Relaxed structures: Cu2SSe

Biaxial strain was applied to Cu2SSe in the (0001) plane. Positive strain is tensile. The atoms and the rest of the lattice relaxed, so that the only stress is the imposed one.

Cu2SSe (P3m1), unstable to distortion according to a learned potential, relaxed in PBEsol (GPAW):
{"group": "P3m1", "cell": {"a": 3.835, "c": 16.822}, "sites": [["Cu", "1b", "1/3", "2/3", 0.1047], ["Cu", "1b", "1/3", "2/3", 0.3775], ["Cu", "1b", "1/3", "2/3", 0.7621], ["Cu", "1c", "2/3", "1/3", 0.2586], ["Cu", "1c", "2/3", "1/3", 0.6161], ["Cu", "1c", "2/3", "1/3", 0.8863], ["S", "1a", 0, 0, 0.0693], ["S", "1b", "1/3", "2/3", 0.2425], ["S", "1c", "2/3", "1/3", 0.751], ["Se", "1a", 0, 0, 0.4275], ["Se", "1a", 0, 0, 0.5696], ["Se", "1a", 0, 0, 0.9349]]}

Cu2SSe (P3m1), -1% biaxial strain in the (0001) plane, relaxed in PBEsol (GPAW):
{"group": "P3m1", "cell": {"a": 3.796, "c": 16.916}, "sites": [["Cu", "1b", "1/3", "2/3", 0.1044], ["Cu", "1b", "1/3", "2/3", 0.3755], ["Cu", "1b", "1/3", "2/3", 0.7673], ["Cu", "1c", "2/3", "1/3", 0.2615], ["Cu", "1c", "2/3", "1/3", 0.6163], ["Cu", "1c", "2/3", "1/3", 0.8844], ["S", "1a", 0, 0, 0.0686], ["S", "1b", "1/3", "2/3", 0.2412], ["S", "1c", "2/3", "1/3", 0.7499], ["Se", "1a", 0, 0, 0.4273], ["Se", "1a", 0, 0, 0.5686], ["Se", "1a", 0, 0, 0.935]]}

Cu2SSe (P3m1), +1% biaxial strain in the (0001) plane, relaxed in PBEsol (GPAW):
{"group": "P3m1", "cell": {"a": 3.873, "c": 16.737}, "sites": [["Cu", "1b", "1/3", "2/3", 0.1052], ["Cu", "1b", "1/3", "2/3", 0.3796], ["Cu", "1b", "1/3", "2/3", 0.7558], ["Cu", "1c", "2/3", "1/3", 0.2555], ["Cu", "1c", "2/3", "1/3", 0.6163], ["Cu", "1c", "2/3", "1/3", 0.8884], ["S", "1a", 0, 0, 0.07], ["S", "1b", "1/3", "2/3", 0.2438], ["S", "1c", "2/3", "1/3", 0.7524], ["Se", "1a", 0, 0, 0.4276], ["Se", "1a", 0, 0, 0.5706], ["Se", "1a", 0, 0, 0.9349]]}

Cu2SSe (P3m1), +2% biaxial strain in the (0001) plane, relaxed in PBEsol (GPAW):
{"group": "P3m1", "cell": {"a": 3.911, "c": 16.66}, "sites": [["Cu", "1b", "1/3", "2/3", 0.1054], ["Cu", "1b", "1/3", "2/3", 0.3811], ["Cu", "1b", "1/3", "2/3", 0.7543], ["Cu", "1c", "2/3", "1/3", 0.253], ["Cu", "1c", "2/3", "1/3", 0.6157], ["Cu", "1c", "2/3", "1/3", 0.8894], ["S", "1a", 0, 0, 0.0704], ["S", "1b", "1/3", "2/3", 0.2446], ["S", "1c", "2/3", "1/3", 0.7527], ["Se", "1a", 0, 0, 0.4275], ["Se", "1a", 0, 0, 0.5713], ["Se", "1a", 0, 0, 0.9346]]}

Cu2SSe (P3m1), +2% biaxial strain in the (0001) plane, other dimensions held, relaxed in PBEsol (GPAW):
{"group": "P3m1", "cell": {"a": 3.911, "c": 16.822}, "sites": [["Cu", "1b", "1/3", "2/3", 0.1057], ["Cu", "1b", "1/3", "2/3", 0.3806], ["Cu", "1b", "1/3", "2/3", 0.7543], ["Cu", "1c", "2/3", "1/3", 0.2529], ["Cu", "1c", "2/3", "1/3", 0.6164], ["Cu", "1c", "2/3", "1/3", 0.8889], ["S", "1a", 0, 0, 0.0699], ["S", "1b", "1/3", "2/3", 0.2446], ["S", "1c", "2/3", "1/3", 0.7528], ["Se", "1a", 0, 0, 0.4279], ["Se", "1a", 0, 0, 0.5708], ["Se", "1a", 0, 0, 0.935]]}
